Relaxed structures: TiTaAl4

Films of TiTaAl4 with (010) faces were cut to different thicknesses. Each has the bulk's composition, and bare surfaces. Indices refer to the conventional cell of the ordered crystal (Cmcm). The in-plane lattice was held at the bulk's, and all atoms relaxed.

The (010) surface of TiTaAl4 (Cmcm), 6.1 Å film, relaxed in r2SCAN:
12
Lattice="7.9692 0 0 0 3.9072 0 0 0 17.2106" pbc="T T F"
Al 4.002 0 6.459
Al 7.952 0 6.459
Ti 1.992 1.954 6.722
Ta 5.977 1.954 6.788
Al 1.992 0 8.568
Al 5.977 0 8.643
Al 0 1.954 8.605
Al 3.985 1.954 8.605
Ta 1.992 1.954 10.423
Ti 5.977 1.954 10.489
Al 0.017 0 10.752
Al 3.968 0 10.752

The (010) surface of TiTaAl4 (Cmcm), 6.1 Å film, relaxed in PBEsol:
12
Lattice="7.9451 0 0 0 3.8945 0 0 0 17.2106" pbc="T T F"
Al 3.991 0 6.445
Al 7.927 0 6.445
Ti 1.986 1.947 6.736
Ta 5.959 1.947 6.799
Al 1.986 0 8.564
Al 5.959 0 8.647
Al 0 1.947 8.605
Al 3.973 1.947 8.605
Ta 1.986 1.947 10.412
Ti 5.959 1.947 10.475
Al 0.018 0 10.766
Al 3.954 0 10.766

The (010) surface of TiTaAl4 (Cmcm), 6.1 Å film, relaxed in r2SCAN+SOC:
12
Lattice="7.9688 0 0 0 3.907 0 0 0 17.2106" pbc="T T F"
Al 4.002 0 6.46
Al 7.951 0 6.46
Ti 1.992 1.954 6.721
Ta 5.977 1.954 6.788
Al 1.992 0 8.567
Al 5.977 0 8.644
Al 0 1.954 8.605
Al 3.984 1.954 8.605
Ta 1.992 1.954 10.422
Ti 5.977 1.954 10.489
Al 0.017 0 10.751
Al 3.967 0 10.751

The (010) surface of TiTaAl4 (Cmcm), 12.2 Å film, relaxed in r2SCAN:
24
Lattice="7.9692 0 0 0 3.9072 0 0 0 23.2864" pbc="T T F"
Al 3.997 0 6.464
Al 7.957 0 6.464
Ti 1.992 1.954 6.753
Ta 5.977 1.954 6.803
Al 1.992 0 8.565
Al 5.977 0 8.623
Al 0.001 1.954 8.598
Al 3.983 1.954 8.598
Ta 1.992 1.954 10.512
Ti 5.977 1.954 10.535
Al 3.996 0 10.699
Al 7.958 0 10.699
Al 0.011 1.954 12.587
Al 3.973 1.954 12.587
Ti 1.992 0 12.751
Ta 5.977 0 12.775
Al 3.986 0 14.688
Al 7.968 0 14.688
Al 1.992 1.954 14.664
Al 5.977 1.954 14.721
Ta 1.992 0 16.483
Ti 5.977 0 16.533
Al 0.012 1.954 16.823
Al 3.972 1.954 16.823

The (010) surface of TiTaAl4 (Cmcm), 12.2 Å film, relaxed in PBEsol:
24
Lattice="7.9451 0 0 0 3.8945 0 0 0 23.2864" pbc="T T F"
Al 3.986 0 6.451
Al 7.932 0 6.451
Ti 1.986 1.947 6.768
Ta 5.959 1.947 6.813
Al 1.986 0 8.57
Al 5.959 0 8.629
Al 0.001 1.947 8.603
Al 3.971 1.947 8.603
Ta 1.986 1.947 10.514
Ti 5.959 1.947 10.535
Al 3.986 0 10.703
Al 7.932 0 10.703
Al 0.013 1.947 12.583
Al 3.959 1.947 12.583
Ti 1.986 0 12.751
Ta 5.959 0 12.773
Al 3.974 0 14.683
Al 7.944 0 14.683
Al 1.986 1.947 14.657
Al 5.959 1.947 14.717
Ta 1.986 0 16.473
Ti 5.959 0 16.518
Al 0.013 1.947 16.836
Al 3.959 1.947 16.836

The (010) surface of TiTaAl4 (Cmcm), 12.2 Å film, relaxed in r2SCAN+SOC:
24
Lattice="7.9688 0 0 0 3.907 0 0 0 23.2864" pbc="T T F"
Al 3.997 0 6.463
Al 7.956 0 6.463
Ti 1.992 1.954 6.752
Ta 5.977 1.954 6.801
Al 1.992 0 8.565
Al 5.977 0 8.622
Al 0.001 1.954 8.598
Al 3.983 1.954 8.598
Ta 1.992 1.954 10.511
Ti 5.977 1.954 10.534
Al 3.995 0 10.699
Al 7.958 0 10.699
Al 0.011 1.954 12.587
Al 3.973 1.954 12.587
Ti 1.992 0 12.752
Ta 5.977 0 12.776
Al 3.985 0 14.688
Al 7.968 0 14.688
Al 1.992 1.954 14.664
Al 5.977 1.954 14.722
Ta 1.992 0 16.486
Ti 5.977 0 16.534
Al 0.013 1.954 16.824
Al 3.972 1.954 16.824

The (010) surface of TiTaAl4 (Cmcm), 18.2 Å film, relaxed in r2SCAN:
36
Lattice="7.9692 0 0 0 3.9072 0 0 0 29.3622" pbc="T T F"
Al 3.998 0 6.456
Al 7.956 0 6.456
Ti 1.992 1.954 6.75
Ta 5.977 1.954 6.793
Al 1.992 0 8.559
Al 5.977 0 8.611
Al 0 1.954 8.59
Al 3.984 1.954 8.59
Ta 1.992 1.954 10.499
Ti 5.977 1.954 10.52
Al 3.995 0 10.701
Al 7.959 0 10.701
Al 0.015 1.954 12.582
Al 3.969 1.954 12.582
Ti 1.992 0 12.784
Ta 5.977 0 12.793
Al 0 0 14.681
Al 3.985 0 14.681
Al 1.992 1.954 14.663
Al 5.977 1.954 14.699
Ta 1.992 0 16.569
Ti 5.977 0 16.578
Al 4 1.954 16.78
Al 7.954 1.954 16.78
Al 0.01 0 18.661
Al 3.975 0 18.661
Ti 1.992 1.954 18.842
Ta 5.977 1.954 18.863
Al 1.992 0 20.751
Al 5.977 0 20.803
Al 0 1.954 20.772
Al 3.985 1.954 20.772
Ta 1.992 1.954 22.57
Ti 5.977 1.954 22.612
Al 0.013 0 22.906
Al 3.971 0 22.906

The (010) surface of TiTaAl4 (Cmcm), 18.2 Å film, relaxed in PBEsol:
36
Lattice="7.9451 0 0 0 3.8945 0 0 0 29.3622" pbc="T T F"
Al 3.986 0 6.451
Al 7.931 0 6.451
Ti 1.986 1.947 6.771
Ta 5.959 1.947 6.81
Al 1.986 0 8.569
Al 5.959 0 8.624
Al 0 1.947 8.601
Al 3.972 1.947 8.601
Ta 1.986 1.947 10.506
Ti 5.959 1.947 10.525
Al 3.984 0 10.71
Al 7.933 0 10.71
Al 0.016 1.947 12.581
Al 3.957 1.947 12.581
Ti 1.986 0 12.787
Ta 5.959 0 12.794
Al 0 0 14.681
Al 3.973 0 14.681
Al 1.986 1.947 14.662
Al 5.959 1.947 14.7
Ta 1.986 0 16.568
Ti 5.959 0 16.575
Al 3.989 1.947 16.781
Al 7.929 1.947 16.781
Al 0.012 0 18.652
Al 3.961 0 18.652
Ti 1.986 1.947 18.838
Ta 5.959 1.947 18.856
Al 1.986 0 20.738
Al 5.959 0 20.793
Al 0 1.947 20.761
Al 3.973 1.947 20.761
Ta 1.986 1.947 22.552
Ti 5.959 1.947 22.592
Al 0.014 0 22.911
Al 3.959 0 22.911

The (010) surface of TiTaAl4 (Cmcm), 18.2 Å film, relaxed in r2SCAN+SOC:
36
Lattice="7.9688 0 0 0 3.907 0 0 0 29.3622" pbc="T T F"
Al 3.998 0 6.456
Al 7.955 0 6.456
Ti 1.992 1.954 6.749
Ta 5.977 1.954 6.792
Al 1.992 0 8.56
Al 5.977 0 8.613
Al 0 1.954 8.591
Al 3.984 1.954 8.591
Ta 1.992 1.954 10.499
Ti 5.977 1.954 10.52
Al 3.994 0 10.702
Al 7.959 0 10.702
Al 0.015 1.954 12.582
Al 3.97 1.954 12.582
Ti 1.992 0 12.785
Ta 5.977 0 12.793
Al 0 0 14.681
Al 3.984 0 14.681
Al 1.992 1.954 14.663
Al 5.977 1.954 14.699
Ta 1.992 0 16.57
Ti 5.977 0 16.578
Al 3.999 1.954 16.78
Al 7.954 1.954 16.78
Al 0.009 0 18.661
Al 3.975 0 18.661
Ti 1.992 1.954 18.842
Ta 5.977 1.954 18.863
Al 1.992 0 20.75
Al 5.977 0 20.802
Al 0 1.954 20.771
Al 3.985 1.954 20.771
Ta 1.992 1.954 22.57
Ti 5.977 1.954 22.613
Al 0.014 0 22.906
Al 3.971 0 22.906
